Sc4SSeTe4 (R3m)

This crystal was modelled from Sb4SSeTe4 (R3m; itself made from Sb2Te3 by substitution) by replacing Sb by Sc.

How was it computed?
The geometry is from r2SCAN+rVV10 (VASP, 450 eV cutoff) under symmetry constraints. Single-point runs followed with the hybrid HSE06 (VASP). Values from rev-vdW-DF2 (VASP) follow a separate relaxation.

Computing times, on virtual CPUs of a shared Intel Xeon server
Method | k-points | One run
r2SCAN+rVV10 (VASP) | 8×8×8 | 3.2 min on 16 CPUs
rev-vdW-DF2 (VASP) | 8×8×8 | 2.2 min on 12 CPUs
HSE06 (VASP) | 5×5×5 | 77 min on 16 CPUs
One run is the wall time to compute the 10-atom cell from scratch, at fixed geometry with those k-points, plus any analysis of its bands, orbitals and charges, which differs between methods.

Spin-orbit coupling is left out of the properties listed below, though the crystal holds Te. The formation energy's elemental references include the S8 molecule. The density of states is a broadened average over interpolated bands, and can be 20% or more from the value at the Fermi level itself.

What does the calculation predict?
Band gap (eV): r2SCAN+rVV10 gives 0.23, HSE06 gives 0.65, rev-vdW-DF2 gives 0.00
Formation energy (eV/atom): r2SCAN+rVV10 gives −1.580, rev-vdW-DF2 gives −1.394
Volume per atom (Å³): r2SCAN+rVV10 gives 27.26, rev-vdW-DF2 gives 26.58
Density of states at E_F (states/eV per atom): rev-vdW-DF2 gives 0.10

Where are the atoms?
The crystal is trigonal (R3m). Its primitive cell in extended XYZ format, in Å:
10
Lattice="3.9939 0 0 -1.997 -3.4589 0 0 2.3059 -19.7334" pbc="T T T"
S 0 0 -0.121
Se 0 -2.306 -3.019
Sc 0 0 -18.281
Sc 0 0 -11.737
Sc 1.997 -1.153 -7.857
Sc 1.997 -1.153 -1.745
Te 0 0 -6.252
Te 1.997 -1.153 -13.344
Te 1.997 1.153 -16.647
Te 0 -2.306 -9.798